Relaxed structures: Ta5V

In Ta5V, a fraction x of the V atoms was replaced by Zr. Every composition used one cell of 12 atoms with 2 of these sites, and the atoms and the lattice relaxed.

Ta5V (P2/m), relaxed in PBEsol:
{"group": "P2/m", "cell": {"a": 4.584, "b": 3.231, "c": 7.21, "beta": 108.13}, "sites": [["Ta", "1a", 0, 0, 0], ["Ta", "2m", 0.3402, 0, 0.6803], ["Ta", "2n", 0.1664, 0.5, 0.3329], ["V", "1e", 0.5, 0.5, 0]]}

Ta5V (P2/m), relaxed in r2SCAN:
{"group": "P2/m", "cell": {"a": 4.623, "b": 3.265, "c": 7.262, "beta": 108.53}, "sites": [["Ta", "1a", 0, 0, 0], ["Ta", "2m", 0.3416, 0, 0.6832], ["Ta", "2n", 0.1677, 0.5, 0.3354], ["V", "1e", 0.5, 0.5, 0]]}

Ta5V (P2/m), relaxed in HSE06:
{"group": "P2/m", "cell": {"a": 4.642, "b": 3.256, "c": 7.275, "beta": 108.48}, "sites": [["Ta", "1a", 0, 0, 0], ["Ta", "2m", 0.3452, 0, 0.6906], ["Ta", "2n", 0.1699, 0.5, 0.3394], ["V", "1e", 0.5, 0.5, 0]]}

Ta5V (P2/m), relaxed in HISS:
{"group": "P2/m", "cell": {"a": 4.68, "b": 3.215, "c": 7.319, "beta": 108.54}, "sites": [["Ta", "1a", 0, 0, 0], ["Ta", "2m", 0.347, 0, 0.694], ["Ta", "2n", 0.1714, 0.5, 0.3426], ["V", "1e", 0.5, 0.5, 0]]}

Ta10ZrV (C2/m), relaxed in HSE06:
{"group": "C2/m", "cell": {"a": 9.386, "b": 6.619, "c": 7.377, "beta": 108.85}, "sites": [["Ta", "4e", 0.25, 0.25, 0], ["Ta", "4i", 0.1617, 0, 0.6645], ["Ta", "4i", 0.171, 0.5, 0.6709], ["Ta", "8j", 0.0823, 0.2652, 0.3295], ["V", "2b", 0, 0.5, 0], ["Zr", "2a", 0, 0, 0]]}

Ta10ZrV (C2/m), relaxed in HISS:
{"group": "C2/m", "cell": {"a": 9.455, "b": 6.629, "c": 7.343, "beta": 108.85}, "sites": [["Ta", "4e", 0.25, 0.25, 0], ["Ta", "4i", 0.1569, 0, 0.6604], ["Ta", "4i", 0.1738, 0.5, 0.6728], ["Ta", "8j", 0.082, 0.27, 0.3255], ["V", "2b", 0, 0.5, 0], ["Zr", "2a", 0, 0, 0]]}

Ta5Zr (P2/m), relaxed in r2SCAN:
{"group": "P2/m", "cell": {"a": 4.745, "b": 3.341, "c": 7.481, "beta": 108.15}, "sites": [["Ta", "1a", 0, 0, 0], ["Ta", "2m", 0.3237, 0, 0.6486], ["Ta", "2n", 0.1658, 0.5, 0.3305], ["Zr", "1e", 0.5, 0.5, 0]]}
